Relaxed structures: Ti

In pure Ti, every Ti atom was replaced by Nb, Ta, W or Au. Each began in the structure of Ti, and the atoms and the lattice relaxed within its symmetry.

Ti (Im-3m), unstable to distortion according to a learned potential, relaxed in BLYP (SIESTA):
{"group": "Im-3m", "cell": {"a": 3.282}, "sites": [["Ti", "2a", 0, 0, 0]]}

Nb (Im-3m), relaxed in AM05 (VASP):
{"group": "Im-3m", "cell": {"a": 3.281}, "sites": [["Nb", "2a", 0, 0, 0]]}

Nb (Im-3m), relaxed in rSCAN (VASP):
{"group": "Im-3m", "cell": {"a": 3.314}, "sites": [["Nb", "2a", 0, 0, 0]]}

W (Im-3m), relaxed in AM05 (VASP):
{"group": "Im-3m", "cell": {"a": 3.137}, "sites": [["W", "2a", 0, 0, 0]]}

W (Im-3m), relaxed in rSCAN (VASP):
{"group": "Im-3m", "cell": {"a": 3.155}, "sites": [["W", "2a", 0, 0, 0]]}

Au (Im-3m), relaxed in rSCAN (VASP):
{"group": "Im-3m", "cell": {"a": 3.28}, "sites": [["Au", "2a", 0, 0, 0]]}

Au (Im-3m), relaxed in BLYP (SIESTA):
{"group": "Im-3m", "cell": {"a": 3.362}, "sites": [["Au", "2a", 0, 0, 0]]}
